Relaxed structures: VZnGa

Hydrostatic pressure was applied to VZnGa. The atoms and the lattice relaxed at each pressure.

VZnGa (P63/mmc), spin-polarized, relaxed in PBEsol (VASP):
{"group": "P6_3/mmc", "cell": {"a": 4.188, "c": 5.459}, "sites": [["Ga", "2d", "1/3", "2/3", 0.75], ["V", "2a", 0, 0, 0], ["Zn", "2c", "1/3", "2/3", 0.25]]}

VZnGa (P63/mmc), spin-polarized, relaxed in PBEsol+D3(BJ)-ATM (our DFT code):
{"group": "P6_3/mmc", "cell": {"a": 4.143, "c": 5.393}, "sites": [["Ga", "2d", "1/3", "2/3", 0.75], ["V", "2a", 0, 0, 0], ["Zn", "2c", "1/3", "2/3", 0.25]]}

VZnGa (P63/mmc), spin-polarized, relaxed in OFR2 (VASP):
{"group": "P6_3/mmc", "cell": {"a": 4.195, "c": 5.456}, "sites": [["Ga", "2d", "1/3", "2/3", 0.75], ["V", "2a", 0, 0, 0], ["Zn", "2c", "1/3", "2/3", 0.25]]}

VZnGa (P63/mmc), spin-polarized, relaxed in HSE06 (our DFT code) (doubtful):
{"group": "P6_3/mmc", "cell": {"a": 4.314, "c": 5.62}, "sites": [["Ga", "2d", "1/3", "2/3", 0.75], ["V", "2a", 0, 0, 0], ["Zn", "2c", "1/3", "2/3", 0.25]]}

VZnGa (P63/mmc), at 1.5 GPa, spin-polarized, relaxed in PBEsol (VASP):
{"group": "P6_3/mmc", "cell": {"a": 4.174, "c": 5.438}, "sites": [["Ga", "2d", "1/3", "2/3", 0.75], ["V", "2a", 0, 0, 0], ["Zn", "2c", "1/3", "2/3", 0.25]]}

VZnGa (P63/mmc), at 1.5 GPa, spin-polarized, relaxed in PBEsol+D3(BJ)-ATM (our DFT code):
{"group": "P6_3/mmc", "cell": {"a": 4.13, "c": 5.374}, "sites": [["Ga", "2d", "1/3", "2/3", 0.75], ["V", "2a", 0, 0, 0], ["Zn", "2c", "1/3", "2/3", 0.25]]}

VZnGa (P63/mmc), at 1.5 GPa, spin-polarized, relaxed in r2SCAN (our DFT code) (doubtful):
{"group": "P6_3/mmc", "cell": {"a": 4.217, "c": 5.487}, "sites": [["Ga", "2d", "1/3", "2/3", 0.75], ["V", "2a", 0, 0, 0], ["Zn", "2c", "1/3", "2/3", 0.25]]}

VZnGa (P63/mmc), at 1.5 GPa, spin-polarized, relaxed in OFR2 (VASP):
{"group": "P6_3/mmc", "cell": {"a": 4.182, "c": 5.439}, "sites": [["Ga", "2d", "1/3", "2/3", 0.75], ["V", "2a", 0, 0, 0], ["Zn", "2c", "1/3", "2/3", 0.25]]}

VZnGa (P63/mmc), at 1.5 GPa, spin-polarized, relaxed in HSE06 (our DFT code) (doubtful):
{"group": "P6_3/mmc", "cell": {"a": 4.294, "c": 5.564}, "sites": [["Ga", "2d", "1/3", "2/3", 0.75], ["V", "2a", 0, 0, 0], ["Zn", "2c", "1/3", "2/3", 0.25]]}

VZnGa (P63/mmc), at 3 GPa, spin-polarized, relaxed in PBEsol (VASP):
{"group": "P6_3/mmc", "cell": {"a": 4.161, "c": 5.418}, "sites": [["Ga", "2d", "1/3", "2/3", 0.75], ["V", "2a", 0, 0, 0], ["Zn", "2c", "1/3", "2/3", 0.25]]}

VZnGa (P63/mmc), at 3 GPa, spin-polarized, relaxed in PBEsol+D3(BJ)-ATM (our DFT code):
{"group": "P6_3/mmc", "cell": {"a": 4.118, "c": 5.356}, "sites": [["Ga", "2d", "1/3", "2/3", 0.75], ["V", "2a", 0, 0, 0], ["Zn", "2c", "1/3", "2/3", 0.25]]}

VZnGa (P63/mmc), at 3 GPa, spin-polarized, relaxed in r2SCAN (our DFT code) (doubtful):
{"group": "P6_3/mmc", "cell": {"a": 4.2, "c": 5.462}, "sites": [["Ga", "2d", "1/3", "2/3", 0.75], ["V", "2a", 0, 0, 0], ["Zn", "2c", "1/3", "2/3", 0.25]]}

VZnGa (P63/mmc), at 3 GPa, spin-polarized, relaxed in OFR2 (VASP):
{"group": "P6_3/mmc", "cell": {"a": 4.167, "c": 5.42}, "sites": [["Ga", "2d", "1/3", "2/3", 0.75], ["V", "2a", 0, 0, 0], ["Zn", "2c", "1/3", "2/3", 0.25]]}

VZnGa (P63/mmc), at 3 GPa, spin-polarized, relaxed in HSE06 (our DFT code) (doubtful):
{"group": "P6_3/mmc", "cell": {"a": 4.277, "c": 5.531}, "sites": [["Ga", "2d", "1/3", "2/3", 0.75], ["V", "2a", 0, 0, 0], ["Zn", "2c", "1/3", "2/3", 0.25]]}

VZnGa (P63/mmc), at 6 GPa, spin-polarized, relaxed in PBEsol (VASP):
{"group": "P6_3/mmc", "cell": {"a": 4.136, "c": 5.38}, "sites": [["Ga", "2d", "1/3", "2/3", 0.75], ["V", "2a", 0, 0, 0], ["Zn", "2c", "1/3", "2/3", 0.25]]}

VZnGa (P63/mmc), at 6 GPa, spin-polarized, relaxed in PBEsol+D3(BJ)-ATM (our DFT code):
{"group": "P6_3/mmc", "cell": {"a": 4.095, "c": 5.321}, "sites": [["Ga", "2d", "1/3", "2/3", 0.75], ["V", "2a", 0, 0, 0], ["Zn", "2c", "1/3", "2/3", 0.25]]}

VZnGa (P63/mmc), at 6 GPa, spin-polarized, relaxed in r2SCAN (our DFT code) (doubtful):
{"group": "P6_3/mmc", "cell": {"a": 4.17, "c": 5.42}, "sites": [["Ga", "2d", "1/3", "2/3", 0.75], ["V", "2a", 0, 0, 0], ["Zn", "2c", "1/3", "2/3", 0.25]]}

VZnGa (P63/mmc), at 6 GPa, spin-polarized, relaxed in OFR2 (VASP):
{"group": "P6_3/mmc", "cell": {"a": 4.14, "c": 5.381}, "sites": [["Ga", "2d", "1/3", "2/3", 0.75], ["V", "2a", 0, 0, 0], ["Zn", "2c", "1/3", "2/3", 0.25]]}

VZnGa (P63/mmc), at 6 GPa, spin-polarized, relaxed in HSE06 (our DFT code) (doubtful):
{"group": "P6_3/mmc", "cell": {"a": 4.241, "c": 5.478}, "sites": [["Ga", "2d", "1/3", "2/3", 0.75], ["V", "2a", 0, 0, 0], ["Zn", "2c", "1/3", "2/3", 0.25]]}
